Relaxed structures: PdAu3Cu2In3

One point defect at a time was put into PdAu3Cu2In3: In vacancy; N interstitial; B interstitial. The perfect cell has 27 atoms. Its lattice was held, and the atoms relaxed.

PdAu3Cu2In3 (P-62m), relaxed in r2SCAN:
{"group": "P-62m", "cell": {"a": 7.682, "c": 3.028}, "sites": [["Au", "3f", 0, 0.3883, 0], ["Cu", "2d", "1/3", "2/3", 0.5], ["In", "3g", 0, 0.7055, 0.5], ["Pd", "1a", 0, 0, 0]]}

PdAu3Cu2In3 (P-62m), relaxed in PBEsol:
{"group": "P-62m", "cell": {"a": 7.628, "c": 3.0}, "sites": [["Au", "3f", 0, 0.6142, 0], ["Cu", "2d", "1/3", "2/3", 0.5], ["In", "3g", 0, 0.2957, 0.5], ["Pd", "1a", 0, 0, 0]]}

A neutral In vacancy in PdAu3Cu2In3 (P-62m), 27-atom cell, relaxed in r2SCAN:
{"group": "Amm2", "cell": {"a": 9.083, "b": 13.305, "c": 7.682}, "sites": [["Au", "2b", 0.5, 0, 0.3994], ["Au", "4c", 0.1606, 0, 0.3836], ["Au", "4e", 0.5, 0.194, 0.8017], ["Au", "8f", 0.1655, 0.1918, 0.8081], ["Cu", "4d", 0, 0.1498, 0.5202], ["Cu", "8f", 0.3317, 0.1664, 0.5], ["In", "4c", 0.3038, 0, 0.7003], ["In", "4d", 0, 0.1542, 0.1435], ["In", "8f", 0.3339, 0.1444, 0.1457], ["Pd", "2b", 0.5, 0, 0.9791], ["Pd", "4c", 0.1598, 0, 0.0014]]}

A neutral In vacancy in PdAu3Cu2In3 (P-62m), 27-atom cell, relaxed in PBEsol:
{"group": "Amm2", "cell": {"a": 8.999, "b": 13.212, "c": 7.628}, "sites": [["Au", "2a", 0, 0, 0.3916], ["Au", "4c", 0.3388, 0, 0.3829], ["Au", "4d", 0, 0.1923, 0.8019], ["Au", "8f", 0.3351, 0.1909, 0.8101], ["Cu", "4e", 0.5, 0.1523, 0.5179], ["Cu", "8f", 0.1679, 0.1665, 0.4995], ["In", "4c", 0.1932, 0, 0.6997], ["In", "4e", 0.5, 0.1533, 0.1473], ["In", "8f", 0.1665, 0.1454, 0.1459], ["Pd", "2a", 0, 0, 0.9817], ["Pd", "4c", 0.3407, 0, 0.0002]]}

A neutral N interstitial in PdAu3Cu2In3 (P-62m), 27-atom cell, relaxed in r2SCAN:
28
Lattice="7.6816 0 0 -3.8408 6.6524 0 0 0 9.0834" pbc="T T T"
N 3.33 1.221 0
Au 1.134 2.895 0
Au -2.264 4.173 0
Au 1.078 6.272 0
Pd -3.807 6.647 0
In -1.117 1.958 1.515
Cu 3.879 2.289 1.545
In -1.595 6.647 1.544
In 2.746 4.673 1.553
Cu -0.038 4.464 1.837
Au 4.717 0.041 3.039
Au 1.489 2.525 3.011
Pd 7.671 0.002 3.052
Au 5.244 4.006 3.055
In 6.517 1.946 4.542
Cu 3.783 2.186 4.542
Cu -0.058 4.415 4.542
In 2.639 4.681 4.542
In -1.579 6.638 4.542
Au 4.717 0.041 6.044
Pd 7.671 0.002 6.032
Au 5.244 4.006 6.029
Au 1.489 2.525 6.072
Cu -0.038 4.464 7.246
Cu 3.879 2.289 7.539
In 2.746 4.673 7.53
In -1.595 6.647 7.539
In -1.117 1.958 7.568

A neutral N interstitial in PdAu3Cu2In3 (P-62m), 27-atom cell, relaxed in PBEsol:
28
Lattice="7.6282 0 0 -3.8141 6.6062 0 0 0 8.9992" pbc="T T T"
N 3.237 1.404 0
Au 1.19 2.766 0
Au -2.281 4.124 0
Au 1.031 6.29 0
Pd -3.785 6.595 0
In 6.499 1.941 1.497
In 2.709 4.633 1.526
In -1.562 6.586 1.519
Cu 3.845 2.247 1.649
Cu -0.029 4.409 1.732
Au 4.699 0.012 3.008
Au 1.456 2.506 2.999
Au 5.233 4.021 3.029
Pd 3.811 6.604 3.014
In 6.479 1.938 4.5
Cu 3.771 2.174 4.5
Cu -0.043 4.393 4.5
In 2.635 4.644 4.5
In -1.559 6.596 4.5
Au 4.699 0.012 5.991
Au 1.456 2.506 6
Au 5.233 4.021 5.97
Pd 3.811 6.604 5.985
Cu -0.029 4.409 7.267
Cu 3.845 2.247 7.35
In 6.499 1.941 7.502
In 2.709 4.633 7.474
In -1.562 6.586 7.48

A neutral B interstitial in PdAu3Cu2In3 (P-62m), 27-atom cell, relaxed in r2SCAN:
{"group": "P-6", "cell": {"a": 7.682, "c": 9.083}, "sites": [["Au", "3j", 0.3192, 0.2709, 0], ["Au", "6l", 0.3469, 0.286, 0.3352], ["B", "1a", 0, 0, 0], ["Cu", "1b", 0, 0, 0.5], ["Cu", "1f", "2/3", "1/3", 0.5], ["Cu", "2g", 0, 0, 0.219], ["Cu", "2i", "2/3", "1/3", 0.1489], ["In", "3k", 0.0415, 0.3686, 0.5], ["In", "6l", 0.0371, 0.3785, 0.1679], ["Pd", "1c", "1/3", "2/3", 0], ["Pd", "2h", "1/3", "2/3", 0.3355]]}

A neutral B interstitial in PdAu3Cu2In3 (P-62m), 27-atom cell, relaxed in PBEsol:
{"group": "P-6", "cell": {"a": 7.628, "c": 8.999}, "sites": [["Au", "3j", 0.3187, 0.2727, 0], ["Au", "6l", 0.3476, 0.2889, 0.3349], ["B", "1a", 0, 0, 0], ["Cu", "1b", 0, 0, 0.5], ["Cu", "1f", "2/3", "1/3", 0.5], ["Cu", "2g", 0, 0, 0.2202], ["Cu", "2i", "2/3", "1/3", 0.1499], ["In", "3k", 0.0403, 0.3674, 0.5], ["In", "6l", 0.0366, 0.3762, 0.1678], ["Pd", "1c", "1/3", "2/3", 0], ["Pd", "2h", "1/3", "2/3", 0.3354]]}
